Relaxed structures: CoNiAl2

In CoNiAl2, every Ni atom was replaced by Cu, Ir or Pt. Each began in the structure of CoNiAl2, and the atoms and the lattice relaxed within its symmetry.

CoCuAl2 (Pmc21), relaxed in PBEsol (VASP):
{"group": "Pmc2_1", "cell": {"a": 4.026, "b": 5.025, "c": 4.875}, "sites": [["Al", "2a", 0, 0.3394, 0.1246], ["Al", "2b", 0.5, 0.0759, 0.8541], ["Co", "2a", 0, 0.1436, 0.592], ["Cu", "2b", 0.5, 0.4232, 0.4293]]}

CoIrAl2 (Pmma), relaxed in PBEsol (VASP):
{"group": "Pmma", "cell": {"a": 5.109, "b": 3.934, "c": 5.087}, "sites": [["Al", "2c", 0, 0, 0.5], ["Al", "2f", 0.25, 0.5, 0.8269], ["Co", "2a", 0, 0, 0], ["Ir", "2f", 0.25, 0.5, 0.3138]]}

CoPtAl2 (Pmc21), held on the lattice of CoNiAl2, relaxed in PBEsol (VASP):
{"group": "Pmc2_1", "cell": {"a": 4.021, "b": 4.925, "c": 4.785}, "sites": [["Al", "2a", 0, 0.4066, 0.0859], ["Al", "2b", 0.5, 0.1438, 0.8876], ["Co", "2a", 0, 0.0744, 0.6402], ["Pt", "2b", 0.5, 0.3427, 0.3864]]}
